Relaxed structures: Ni3V2O8

In Ni3V2O8, one V atom in 4 was replaced by Li or Al. All runs used one cell of 26 atoms, in which the atoms and the lattice relaxed.

Li substituting for V in Ni3V2O8 (Cmce), 1 in 4, spin-polarized, relaxed in r2SCAN:
26
Lattice="-5.7326 0 0 -2.8663 5.6932 -0.0297 0 0.043 -8.2228" pbc="T T T"
O -4.23 1.403 -8.212
O -1.503 1.403 -8.212
V -5.733 4.255 -7.302
O -5.733 2.85 -6.305
O -5.733 5.672 -6.246
O -2.866 5.719 -6.218
Ni -4.28 1.525 -6.131
Ni -1.453 1.525 -6.131
O -2.866 2.963 -6.012
V -2.866 4.379 -5.052
O -4.193 1.286 -4.286
O -1.54 1.286 -4.286
Ni -2.866 0.084 -4.145
O -7.177 4.411 -4.06
O -4.289 4.411 -4.06
Li -5.733 1.48 -3.108
O -2.866 0.013 -2.091
O -5.733 3.117 -2.11
Ni -7.155 4.237 -2.073
Ni -4.311 4.237 -2.073
O -2.866 2.871 -1.972
O -2.866 5.417 -1.953
V -2.866 1.442 -0.992
O -7.116 4.293 -0.07
O -4.349 4.293 -0.07
Ni -2.866 5.671 -0.03

Li substituting for V in Ni3V2O8 (Cmce), 1 in 4, spin-polarized, relaxed in PBEsol:
26
Lattice="-5.7038 0 0 -2.8519 5.6744 -0.0295 0 0.043 -8.1582" pbc="T T T"
Ni -2.852 5.694 -8.183
O -4.23 1.386 -8.127
O -1.474 1.386 -8.127
V -5.704 4.228 -7.251
O -5.704 2.818 -6.24
O -5.704 5.636 -6.202
O -2.852 5.701 -6.187
Ni -4.264 1.521 -6.085
Ni -1.44 1.521 -6.085
O -2.852 2.915 -5.986
V -2.852 4.346 -5.013
O -4.181 1.287 -4.272
O -1.523 1.287 -4.272
Ni -2.852 0.096 -4.113
O -7.14 4.391 -4.013
O -4.268 4.391 -4.013
Li -5.704 1.502 -3.111
O -2.852 0.028 -2.083
O -5.704 3.117 -2.068
Ni -7.121 4.232 -2.058
Ni -4.287 4.232 -2.058
O -2.852 2.874 -1.957
O -2.852 5.411 -1.915
V -2.852 1.442 -0.972
O -7.105 4.29 -0.078
O -4.302 4.29 -0.078

Li substituting for V in Ni3V2O8 (Cmce), 1 in 4, spin-polarized, relaxed in r2SCAN+rVV10:
26
Lattice="-5.715 0 0 -2.8575 5.6698 -0.0338 0 0.049 -8.1827" pbc="T T T"
O -4.223 1.413 -8.171
O -1.492 1.413 -8.171
V -5.715 4.242 -7.271
O -5.715 2.85 -6.261
O -5.715 5.661 -6.22
O -2.858 5.705 -6.193
Ni -4.269 1.527 -6.1
Ni -1.446 1.527 -6.1
O -2.858 2.953 -6
V -2.858 4.363 -5.033
O -4.184 1.289 -4.255
O -1.531 1.289 -4.255
Ni -2.858 0.086 -4.123
O -7.146 4.388 -4.048
O -4.284 4.388 -4.048
Li -5.715 1.466 -3.082
O -5.715 3.092 -2.092
Ni -7.132 4.216 -2.07
Ni -4.298 4.216 -2.07
O -5.715 5.679 -2.112
O -2.858 2.858 -1.983
O -2.858 5.402 -1.959
V -2.858 1.441 -0.989
O -7.102 4.271 -0.074
O -4.328 4.271 -0.074
Ni -2.858 5.653 -0.038

Al substituting for V in Ni3V2O8 (Cmce), 1 in 4, spin-polarized, relaxed in r2SCAN:
26
Lattice="-5.7571 0 0 -2.8785 5.6371 -0.0335 0 0.0483 -8.2051" pbc="T T T"
O -4.25 1.401 -8.163
O -1.507 1.401 -8.163
V -5.757 4.251 -7.283
O -5.757 2.846 -6.293
O -5.757 5.652 -6.187
O -2.879 5.658 -6.22
Ni -4.315 1.512 -6.112
Ni -1.442 1.512 -6.112
O -2.879 2.881 -6.011
V -2.879 4.307 -5.079
O -4.293 1.32 -4.162
O -1.464 1.32 -4.162
Ni -2.879 0.065 -4.092
O -7.205 4.37 -4.103
O -4.309 4.37 -4.103
Al -5.757 1.391 -3.141
O -5.757 2.924 -2.225
O -2.879 0.017 -2.065
Ni -7.197 4.167 -2.104
Ni -4.317 4.167 -2.104
O -2.879 5.556 -2.046
O -2.879 2.842 -1.945
V -2.879 1.425 -0.958
O -7.137 4.266 -0.076
O -4.377 4.266 -0.076
Ni -2.879 5.635 -0.05

Al substituting for V in Ni3V2O8 (Cmce), 1 in 4, spin-polarized, relaxed in PBEsol:
26
Lattice="-5.7265 0 0 -2.8633 5.6037 -0.0281 0 0.0406 -8.1362" pbc="T T T"
O -4.248 1.378 -8.063
O -1.478 1.378 -8.063
V -5.727 4.209 -7.23
O -5.727 2.8 -6.222
O -2.863 5.625 -6.161
Ni -4.295 1.493 -6.068
Ni -1.432 1.493 -6.068
O -5.727 5.606 -6.131
O -2.863 2.818 -5.979
V -2.863 4.256 -5.023
O -4.257 1.323 -4.155
O -1.47 1.323 -4.155
Ni -2.863 0.055 -4.059
O -7.161 4.337 -4.041
O -4.292 4.337 -4.041
Al -5.727 1.398 -3.132
O -5.727 2.909 -2.176
O -2.863 0.028 -2.055
Ni -7.158 4.149 -2.083
Ni -4.295 4.149 -2.083
O -2.863 5.524 -2.02
O -2.863 2.839 -1.93
V -2.863 1.423 -0.933
O -7.118 4.252 -0.091
O -4.335 4.252 -0.091
Ni -5.727 0.002 -0.015

Al substituting for V in Ni3V2O8 (Cmce), 1 in 4, spin-polarized, relaxed in r2SCAN+rVV10:
26
Lattice="-5.7397 0 0 -2.8698 5.6184 -0.0327 0 0.0472 -8.1703" pbc="T T T"
O -4.244 1.402 -8.127
O -1.495 1.402 -8.127
V -5.74 4.232 -7.251
O -5.74 2.837 -6.251
O -5.74 5.635 -6.162
O -2.87 5.64 -6.191
Ni -4.302 1.506 -6.088
Ni -1.438 1.506 -6.088
O -2.87 2.87 -5.999
V -2.87 4.287 -5.057
Ni -2.87 0.063 -4.074
O -4.276 1.321 -4.143
O -1.464 1.321 -4.143
O -7.176 4.349 -4.085
O -4.303 4.349 -4.085
Al -5.74 1.39 -3.127
O -5.74 2.912 -2.201
O -2.87 0.015 -2.054
Ni -7.175 4.154 -2.094
Ni -4.304 4.154 -2.094
O -2.87 2.831 -1.951
O -2.87 5.538 -2.04
V -2.87 1.424 -0.954
O -7.123 4.246 -0.075
O -4.357 4.246 -0.075
Ni -2.87 5.617 -0.049
